Relaxed structures: Ca2PdIn

One point defect at a time was put into Ca2PdIn: Ca vacancy; Ca-on-Pd antisite; H interstitial. The perfect cell has 32 atoms. Its lattice was held, and the atoms relaxed.

Ca2PdIn (P4/mmm), relaxed in PBEsol:
{"group": "P4/mmm", "cell": {"a": 3.562, "c": 7.556}, "sites": [["Ca", "2g", 0, 0, 0.2213], ["In", "1d", 0.5, 0.5, 0.5], ["Pd", "1c", 0.5, 0.5, 0]]}

Ca2PdIn (P4/mmm), relaxed in r2SCAN+SOC:
{"group": "P4/mmm", "cell": {"a": 3.604, "c": 7.617}, "sites": [["Ca", "2g", 0, 0, 0.2223], ["In", "1d", 0.5, 0.5, 0.5], ["Pd", "1c", 0.5, 0.5, 0]]}

A neutral Ca vacancy in Ca2PdIn (P4/mmm), 32-atom cell, relaxed in r2SCAN:
{"group": "I4mm", "cell": {"a": 10.184, "c": 15.279}, "sites": [["Ca", "2a", 0, 0, 0.3934], ["Ca", "2a", 0, 0, 0.5994], ["Ca", "2a", 0, 0, 0.9963], ["Ca", "4b", 0, 0.5, 0.1248], ["Ca", "4b", 0, 0.5, 0.368], ["Ca", "8c", 0.246, 0.246, 0.3842], ["Ca", "8c", 0.246, 0.246, 0.6086], ["In", "8d", 0, 0.2112, 0.7625], ["In", "8d", 0, 0.2112, 0.2303], ["Pd", "8d", 0, 0.2684, 0.4964], ["Pd", "8d", 0, 0.2892, 0.9964]]}

A neutral Ca vacancy in Ca2PdIn (P4/mmm), 32-atom cell, relaxed in PBEsol:
{"group": "I4mm", "cell": {"a": 10.074, "c": 15.113}, "sites": [["Ca", "2a", 0, 0, 0.3933], ["Ca", "2a", 0, 0, 0.5995], ["Ca", "2a", 0, 0, 0.9963], ["Ca", "4b", 0, 0.5, 0.125], ["Ca", "4b", 0, 0.5, 0.3679], ["Ca", "8c", 0.2461, 0.2461, 0.3847], ["Ca", "8c", 0.2461, 0.2461, 0.6081], ["In", "8d", 0, 0.2125, 0.2303], ["In", "8d", 0, 0.2125, 0.7625], ["Pd", "8d", 0, 0.2689, 0.4964], ["Pd", "8d", 0, 0.2897, 0.9964]]}

A neutral Ca vacancy in Ca2PdIn (P4/mmm), 32-atom cell, relaxed in r2SCAN+SOC:
{"group": "I4mm", "cell": {"a": 10.194, "c": 15.234}, "sites": [["Ca", "2a", 0, 0, 0.3929], ["Ca", "2a", 0, 0, 0.5999], ["Ca", "2a", 0, 0, 0.9963], ["Ca", "4b", 0, 0.5, 0.1248], ["Ca", "4b", 0, 0.5, 0.3681], ["Ca", "8c", 0.2453, 0.2453, 0.384], ["Ca", "8c", 0.2453, 0.2453, 0.6089], ["In", "8d", 0, 0.2106, 0.2289], ["In", "8d", 0, 0.2106, 0.7639], ["Pd", "8d", 0, 0.2683, 0.4964], ["Pd", "8d", 0, 0.2885, 0.9964]]}

A neutral Ca-on-Pd antisite in Ca2PdIn (P4/mmm), 32-atom cell, relaxed in r2SCAN:
{"group": "I4/mmm", "cell": {"a": 10.184, "c": 15.279}, "sites": [["Ca", "2a", 0, 0, 0], ["Ca", "16n", 0, 0.2447, 0.3887], ["Ca", "16n", 0, 0.2688, 0.1175], ["In", "4d", 0, 0.5, 0.25], ["In", "4e", 0, 0, 0.2367], ["In", "8f", 0.25, 0.25, 0.25], ["Pd", "2b", 0, 0, 0.5], ["Pd", "4c", 0, 0.5, 0], ["Pd", "8h", 0.2379, 0.2379, 0]]}

A neutral Ca-on-Pd antisite in Ca2PdIn (P4/mmm), 32-atom cell, relaxed in PBEsol:
{"group": "I4/mmm", "cell": {"a": 10.074, "c": 15.113}, "sites": [["Ca", "2a", 0, 0, 0], ["Ca", "16n", 0, 0.2452, 0.3892], ["Ca", "16n", 0, 0.2682, 0.1172], ["In", "4d", 0, 0.5, 0.25], ["In", "4e", 0, 0, 0.2379], ["In", "8f", 0.25, 0.25, 0.25], ["Pd", "2b", 0, 0, 0.5], ["Pd", "4c", 0, 0.5, 0], ["Pd", "8h", 0.2387, 0.2387, 0]]}

A neutral Ca-on-Pd antisite in Ca2PdIn (P4/mmm), 32-atom cell, relaxed in r2SCAN+SOC:
{"group": "I4/mmm", "cell": {"a": 10.194, "c": 15.234}, "sites": [["Ca", "2a", 0, 0, 0], ["Ca", "16n", 0, 0.2447, 0.3885], ["Ca", "16n", 0, 0.2688, 0.1178], ["In", "4d", 0, 0.5, 0.25], ["In", "4e", 0, 0, 0.2367], ["In", "8f", 0.25, 0.25, 0.25], ["Pd", "2b", 0, 0, 0.5], ["Pd", "4c", 0, 0.5, 0], ["Pd", "8h", 0.2378, 0.2378, 0]]}

A neutral H interstitial in Ca2PdIn (P4/mmm), 32-atom cell, relaxed in r2SCAN:
{"group": "I4mm", "cell": {"a": 10.184, "c": 15.279}, "sites": [["Ca", "8d", 0, 0.2451, 0.8869], ["Ca", "8d", 0, 0.2451, 0.3897], ["Ca", "8d", 0, 0.2548, 0.109], ["Ca", "8d", 0, 0.2577, 0.6122], ["H", "2a", 0, 0, 0.4075], ["In", "2a", 0, 0, 0.2337], ["In", "2a", 0, 0, 0.7365], ["In", "4b", 0, 0.5, 0.2569], ["In", "8c", 0.2475, 0.2475, 0.2498], ["Pd", "2a", 0, 0, 0.01], ["Pd", "2a", 0, 0, 0.5205], ["Pd", "4b", 0, 0.5, 0.4891], ["Pd", "8c", 0.2493, 0.2493, 0.9995]]}

A neutral H interstitial in Ca2PdIn (P4/mmm), 32-atom cell, relaxed in PBEsol:
{"group": "I4mm", "cell": {"a": 10.074, "c": 15.113}, "sites": [["Ca", "8d", 0, 0.2448, 0.8875], ["Ca", "8d", 0, 0.2451, 0.3899], ["Ca", "8d", 0, 0.255, 0.1091], ["Ca", "8d", 0, 0.2577, 0.6118], ["H", "2a", 0, 0, 0.4043], ["In", "2a", 0, 0, 0.2345], ["In", "2a", 0, 0, 0.7369], ["In", "4b", 0, 0.5, 0.2575], ["In", "8c", 0.2479, 0.2479, 0.2498], ["Pd", "2a", 0, 0, 0.0102], ["Pd", "2a", 0, 0, 0.5189], ["Pd", "4b", 0, 0.5, 0.4887], ["Pd", "8c", 0.2494, 0.2494, 0.9997]]}

A neutral H interstitial in Ca2PdIn (P4/mmm), 32-atom cell, relaxed in r2SCAN+SOC:
{"group": "I4mm", "cell": {"a": 10.194, "c": 15.234}, "sites": [["Ca", "8d", 0, 0.2447, 0.8866], ["Ca", "8d", 0, 0.2447, 0.3894], ["Ca", "8d", 0, 0.255, 0.1093], ["Ca", "8d", 0, 0.2581, 0.6124], ["H", "2a", 0, 0, 0.4084], ["In", "2a", 0, 0, 0.2333], ["In", "2a", 0, 0, 0.7357], ["In", "4b", 0, 0.5, 0.2574], ["In", "8c", 0.2476, 0.2476, 0.2498], ["Pd", "2a", 0, 0, 0.0108], ["Pd", "2a", 0, 0, 0.5216], ["Pd", "4b", 0, 0.5, 0.4883], ["Pd", "8c", 0.2493, 0.2493, 0.9994]]}
